Crystal record: Mo3CuAl2 (Amm2)

This crystal was built from Ti3CuAl2 (Pm; itself made from Al by substitution) by replacing Ti by Mo.

Structure relaxed by PBEsol in our DFT code.

Computing times, on virtual CPUs of a shared AMD EPYC server
Method | k-points | One run
PBEsol (our DFT code) | 8×12×5 | 61 s on 1 CPU
r2SCAN (our DFT code) | 8×12×5 | 95 s on 1 CPU
mBEEF (VASP) | 8×12×5 | not given
HSE06 (our DFT code) | 7×10×4 | 1.9 min on 2 CPUs
HSE12+SOC (our DFT code) | 7×10×4 | 5.5 min on 8 CPUs
One run is the wall time to compute the 6-atom cell from scratch, at fixed geometry with those k-points, plus any analysis of its bands, orbitals and charges, which differs between methods.

The cell's proportions changed by 37% as it relaxed. The plasma energy is the unscreened one, from the bands' slopes on the Fermi surface, which was sampled on a fine grid of its own, and not on the k-mesh. It is not the plasmon's energy, which is shifted by transitions between bands. Among metals that have been measured, Drude fits to optical data mostly come within 10% of such values for simple and noble metals. They are up to about 40% lower for transition metals and their compounds, and lower still for strongly correlated ones. The mean over directions is a root mean square. The product ρλ of resistivity and mean free path follows from the Fermi surface alone, which was sampled on a fine grid of its own, and not on the k-mesh. It assumes one mean free path λ for all electrons, and gives neither ρ nor λ by itself. The smaller it is, the less resistivity a thin film's or wire's surfaces add. As a guide to real films it is rough: among metals that have been measured, fits to resistivity against thickness match it for some, and are larger for most, at times tenfold. The mean over directions is a harmonic one.

data_Mo3CuAl2
_symmetry_space_group_name_H-M 'Amm2'
_symmetry_Int_Tables_number 38
_cell_length_a 3.275
_cell_length_b 4.126
_cell_length_c 12.824
_cell_angle_alpha 90
_cell_angle_beta 90
_cell_angle_gamma 90
loop_
_atom_site_label
_atom_site_fract_x
_atom_site_fract_y
_atom_site_fract_z
Al1 0.5 0 0.4994
Al2 0.5 0 0.1662
Mo1 0 0 0.0051
Mo2 0.5 0 0.8381
Mo3 0 0 0.3261
Cu1 0 0 0.6652

Property | PBEsol
Formation energy (eV/atom) | −0.056
Volume per atom (Å³) | 14.44
Drude plasma energy (mean over directions), in eV | 3.54
Resistivity times mean free path, ρλ (mean over directions), in 10⁻¹⁶ Ω m² | 12.8

It has no band gap in PBEsol, and the states at the Fermi level are mainly Mo d. It has none in HSE06 or HSE12+SOC either. The machine-learned potential PET-OMAD-S has no result, as it relaxes the parent to another structure. The force field EAM has no result, as it relaxes the parent to another structure.